Relaxed structures: In3Ga5Te4Se4

In In3Ga5Te4Se4, one Se atom in 8 (site 4 of 4) was replaced by P, As or I. All runs used one cell of 32 atoms, in which the atoms and the lattice relaxed.

In3Ga5Te4Se4 (Pm), relaxed in r2SCAN+D3(BJ):
{"group": "Pm", "cell": {"a": 6.969, "b": 4.014, "c": 16.935, "beta": 90.33}, "sites": [["Ga", "1a", 0.8384, 0, 0.6877], ["Ga", "1a", 0.8425, 0, 0.8322], ["Ga", "1b", 0.334, 0.5, 0.6781], ["Ga", "1b", 0.6502, 0.5, 0.1721], ["Ga", "1b", 0.6592, 0.5, 0.3182], ["In", "1a", 0.1645, 0, 0.3246], ["In", "1a", 0.1765, 0, 0.1633], ["In", "1b", 0.3326, 0.5, 0.8312], ["Se", "1a", 0.1549, 0, 0.9034], ["Se", "1a", 0.8137, 0, 0.3823], ["Se", "1b", 0.3507, 0.5, 0.0931], ["Se", "1b", 0.6864, 0.5, 0.8947], ["Te", "1a", 0.1618, 0, 0.6048], ["Te", "1a", 0.8097, 0, 0.0936], ["Te", "1b", 0.3508, 0.5, 0.4106], ["Te", "1b", 0.6741, 0.5, 0.6101]]}

In3Ga5Te4Se4 (Pm), relaxed in rVV10:
{"group": "Pm", "cell": {"a": 7.134, "b": 4.112, "c": 16.825, "beta": 90.44}, "sites": [["Ga", "1a", 0.3355, 0, 0.676], ["Ga", "1a", 0.6512, 0, 0.1709], ["Ga", "1a", 0.6606, 0, 0.321], ["Ga", "1b", 0.8384, 0.5, 0.6851], ["Ga", "1b", 0.8432, 0.5, 0.8335], ["In", "1a", 0.3349, 0, 0.8334], ["In", "1b", 0.1613, 0.5, 0.3265], ["In", "1b", 0.1734, 0.5, 0.161], ["Se", "1a", 0.3496, 0, 0.0903], ["Se", "1a", 0.6884, 0, 0.8982], ["Se", "1b", 0.1566, 0.5, 0.9067], ["Se", "1b", 0.8135, 0.5, 0.3878], ["Te", "1a", 0.3492, 0, 0.4135], ["Te", "1a", 0.6747, 0, 0.6055], ["Te", "1b", 0.1624, 0.5, 0.6011], ["Te", "1b", 0.8072, 0.5, 0.0896]]}

In3Ga5Te4Se4 (Pm), relaxed in r2SCAN+D3(BJ)-ATM:
{"group": "Pm", "cell": {"a": 6.977, "b": 4.019, "c": 17.018, "beta": 90.32}, "sites": [["Ga", "1a", 0.8388, 0, 0.6879], ["Ga", "1a", 0.8428, 0, 0.8318], ["Ga", "1b", 0.3343, 0.5, 0.6785], ["Ga", "1b", 0.6498, 0.5, 0.1723], ["Ga", "1b", 0.6589, 0.5, 0.3178], ["In", "1a", 0.1643, 0, 0.3244], ["In", "1a", 0.1762, 0, 0.1637], ["In", "1b", 0.3329, 0.5, 0.831], ["Se", "1a", 0.1551, 0, 0.9027], ["Se", "1a", 0.8134, 0, 0.3814], ["Se", "1b", 0.3502, 0.5, 0.0939], ["Se", "1b", 0.6867, 0.5, 0.894], ["Te", "1a", 0.1624, 0, 0.6056], ["Te", "1a", 0.8095, 0, 0.0943], ["Te", "1b", 0.3506, 0.5, 0.4098], ["Te", "1b", 0.6743, 0.5, 0.6109]]}

P substituting for Se (site 4 of 4) in In3Ga5Te4Se4 (Pm), 1 in 8, relaxed in r2SCAN+D3(BJ):
32
Lattice="0 -8.0352 0 6.9882 -4.0176 -0.0313 -0.0773 4.0176 16.6171" pbc="T T T"
Se 5.868 -10.031 1.589
Se 5.868 -6.04 1.589
P 2.137 -8.035 1.698
Se 2.134 -4.018 1.759
In 4.48 -8.035 2.678
Ga 1.121 -6.144 2.696
In 4.614 -4.018 2.729
Ga 1.121 -1.891 2.696
Ga 1.099 -6.037 5.167
Ga 1.099 -1.999 5.167
Ga 4.6 -8.035 5.291
Ga 4.603 -4.018 5.327
Te 5.81 -6.033 6.527
Te 2.231 -4.018 6.474
Te 5.81 -2.002 6.527
Te 2.244 0 6.496
Te 4.508 -8.035 9.771
Te 4.511 -4.018 9.758
Se 1.272 -6.027 10.234
Se 1.272 -2.008 10.234
In 5.819 -6.024 11.2
In 5.819 -2.011 11.2
Ga 2.344 -4.018 11.312
Ga 2.339 0 11.32
Ga 2.407 -4.018 13.79
Ga 2.396 0 13.799
In 5.729 -6.025 13.934
In 5.729 -2.01 13.934
Se 4.498 -4.018 15.106
Te 1.296 -2.017 15.134
Se 4.497 0 15.1
Te 1.296 2.017 15.134

P substituting for Se (site 4 of 4) in In3Ga5Te4Se4 (Pm), 1 in 8, relaxed in rVV10:
32
Lattice="0 -8.2145 0 7.1396 -4.1072 -0.0468 -0.1158 4.1072 16.619" pbc="T T T"
Se 5.977 -10.256 1.537
Se 5.977 -6.173 1.537
P 2.162 -8.214 1.636
Se 2.16 -4.107 1.713
In 4.552 -8.214 2.641
Ga 1.137 -6.293 2.683
In 4.692 -4.107 2.702
Ga 1.137 -1.922 2.683
Ga 1.113 -6.169 5.206
Ga 1.113 -2.046 5.206
Ga 4.684 -8.214 5.307
Ga 4.687 -4.107 5.355
Te 2.268 -4.107 6.545
Te 5.925 -6.169 6.577
Te 5.925 -2.046 6.577
Te 2.282 0 6.561
Te 4.586 -8.214 9.716
Te 4.591 -4.107 9.705
Se 1.27 -6.162 10.147
Se 1.27 -2.053 10.147
In 5.934 -6.16 11.159
In 5.934 -2.055 11.159
Ga 2.36 -4.107 11.263
Ga 2.355 0 11.274
Ga 2.424 -4.107 13.794
Ga 2.412 0 13.808
In 5.842 -6.161 13.947
In 5.842 -2.053 13.947
Se 4.575 -4.107 15.128
Se 4.572 0 15.127
Te 1.31 -2.064 15.185
Te 1.31 2.064 15.185

As substituting for Se (site 4 of 4) in In3Ga5Te4Se4 (Pm), 1 in 8, relaxed in r2SCAN+D3(BJ):
32
Lattice="0 -8.0568 0 7.0033 -4.0284 -0.0297 -0.0736 4.0284 16.6402" pbc="T T T"
Se 5.885 -10.057 1.605
As 2.155 -8.057 1.62
Se 5.885 -6.057 1.605
Se 2.145 -4.028 1.771
In 4.529 -8.057 2.704
Ga 1.116 -6.125 2.714
In 4.632 -4.028 2.746
Ga 1.116 -1.931 2.714
Ga 1.104 -6.048 5.186
Ga 1.104 -2.008 5.186
Ga 4.62 -8.057 5.315
Ga 4.618 -4.028 5.346
Te 5.827 -6.046 6.547
Te 2.242 -4.028 6.494
Te 5.827 -2.011 6.547
Te 2.252 0 6.502
Te 4.517 -8.057 9.787
Te 4.52 -4.028 9.778
Se 1.274 -6.043 10.251
Se 1.274 -2.014 10.251
In 5.831 -6.041 11.212
In 5.831 -2.016 11.212
Ga 2.347 -4.028 11.326
Ga 2.343 0 11.332
Ga 2.409 -4.028 13.803
Ga 2.402 0 13.811
In 5.735 -6.042 13.948
In 5.735 -2.015 13.948
Se 4.505 -4.028 15.115
Te 1.295 -2.021 15.14
Se 4.504 0 15.113
Te 1.295 2.021 15.14

As substituting for Se (site 4 of 4) in In3Ga5Te4Se4 (Pm), 1 in 8, relaxed in rVV10:
32
Lattice="0 -8.2404 0 7.1585 -4.1202 -0.0422 -0.105 4.1202 16.642" pbc="T T T"
Se 6.002 -10.287 1.557
As 2.185 -8.24 1.552
Se 6.002 -6.194 1.557
Se 2.178 -4.12 1.726
In 4.611 -8.24 2.67
Ga 1.136 -6.271 2.703
In 4.718 -4.12 2.722
Ga 1.136 -1.97 2.703
Ga 1.121 -6.182 5.228
Ga 1.121 -2.058 5.228
Ga 4.711 -8.24 5.335
Ga 4.706 -4.12 5.379
Te 5.947 -6.186 6.602
Te 2.283 -4.12 6.57
Te 5.947 -2.055 6.602
Te 2.295 0 6.567
Te 4.603 -8.24 9.733
Te 4.608 -4.12 9.726
Se 1.277 -6.181 10.164
Se 1.277 -2.059 10.164
In 5.954 -6.18 11.173
In 5.954 -2.06 11.173
Ga 2.368 -4.12 11.275
Ga 2.365 0 11.284
Ga 2.431 -4.12 13.805
Ga 2.424 0 13.818
In 5.853 -6.181 13.962
In 5.853 -2.059 13.962
Se 4.585 -4.12 15.139
Se 4.584 0 15.143
Te 1.311 -2.068 15.186
Te 1.311 2.069 15.186

I substituting for Se (site 4 of 4) in In3Ga5Te4Se4 (Pm), 1 in 8, relaxed in r2SCAN+D3(BJ):
32
Lattice="0 -8.1274 0 7.0191 -4.0637 -0.0294 -0.0719 4.0637 16.9113" pbc="T T T"
Se 5.942 -10.166 1.561
Se 5.942 -6.089 1.561
Se 2.218 -4.064 1.713
I 2.246 -8.127 1.765
Ga 0.988 -5.838 2.899
In 4.709 -4.064 2.851
Ga 0.988 -2.289 2.899
In 4.987 -8.127 2.955
Ga 1.091 -6.034 5.34
Ga 1.091 -2.093 5.34
Ga 4.687 -8.127 5.539
Ga 4.673 -4.064 5.476
Te 2.231 0 6.526
Te 5.87 -6.083 6.735
Te 2.285 -4.064 6.651
Te 5.87 -2.044 6.735
Te 4.483 -8.127 9.922
Te 4.498 -4.064 9.948
Se 1.245 -6.096 10.414
Se 1.245 -2.032 10.414
In 5.802 -6.107 11.353
In 5.802 -2.02 11.353
Ga 2.31 -4.064 11.479
Ga 2.313 0 11.481
Ga 2.378 -4.064 13.954
Ga 2.388 0 13.96
In 5.696 -6.102 14.092
In 5.696 -2.025 14.092
Se 4.484 -4.064 15.267
Te 1.257 -2.03 15.271
Se 4.484 0 15.294
Te 1.257 2.03 15.271

I substituting for Se (site 4 of 4) in In3Ga5Te4Se4 (Pm), 1 in 8, relaxed in rVV10:
32
Lattice="0 -8.303 0 7.1885 -4.1515 -0.0242 -0.0612 4.1515 16.885" pbc="T T T"
Se 6.078 -10.379 1.514
Se 6.078 -6.227 1.514
I 2.314 -8.303 1.682
Se 2.264 -4.151 1.653
In 4.804 -4.151 2.812
In 5.063 -8.303 2.931
Ga 1.021 -5.993 2.875
Ga 1.021 -2.31 2.875
Ga 1.14 -6.187 5.38
Ga 1.14 -2.116 5.38
Ga 4.778 -4.152 5.495
Ga 4.805 -8.303 5.586
Te 2.305 0 6.624
Te 2.341 -4.151 6.716
Te 6.022 -6.205 6.787
Te 6.022 -2.098 6.787
Te 4.613 -8.303 9.861
Te 4.623 -4.151 9.888
Se 1.285 -6.228 10.313
Se 1.285 -2.075 10.313
In 5.97 -6.238 11.312
In 5.97 -2.065 11.312
Ga 2.369 -4.151 11.422
Ga 2.375 0 11.421
Ga 2.431 -4.152 13.949
Ga 2.444 0 13.952
In 5.85 -6.236 14.107
In 5.85 -2.067 14.107
Se 4.593 -4.151 15.287
Te 1.296 -2.071 15.298
Se 4.591 0 15.322
Te 1.296 2.071 15.298

I substituting for Se (site 4 of 4) in In3Ga5Te4Se4 (Pm), 1 in 8, relaxed in r2SCAN+D3(BJ)-ATM:
32
Lattice="0 -8.1357 0 7.0289 -4.0679 -0.0279 -0.0681 4.0679 16.9848" pbc="T T T"
Se 5.952 -10.176 1.581
Se 5.952 -6.095 1.581
Se 2.218 -4.068 1.734
I 2.249 -8.136 1.775
Ga 0.989 -5.848 2.917
In 4.714 -4.068 2.869
Ga 0.989 -2.288 2.917
In 4.988 -8.136 2.97
Ga 1.095 -6.043 5.36
Ga 1.095 -2.092 5.36
Ga 4.682 -4.068 5.497
Ga 4.699 -8.136 5.558
Te 2.24 0 6.546
Te 2.289 -4.068 6.668
Te 5.881 -6.089 6.756
Te 5.881 -2.047 6.756
Te 4.491 -8.136 9.978
Te 4.504 -4.068 9.997
Se 1.248 -6.102 10.474
Se 1.248 -2.033 10.474
In 5.81 -6.111 11.408
In 5.81 -2.025 11.408
Ga 2.316 -4.068 11.533
Ga 2.319 0 11.537
Ga 2.389 -4.068 14.01
Ga 2.396 0 14.017
In 5.709 -6.109 14.151
In 5.709 -2.027 14.151
Se 4.495 -4.068 15.324
Te 1.263 -2.033 15.327
Te 1.263 2.033 15.327
Se 4.494 0 15.351
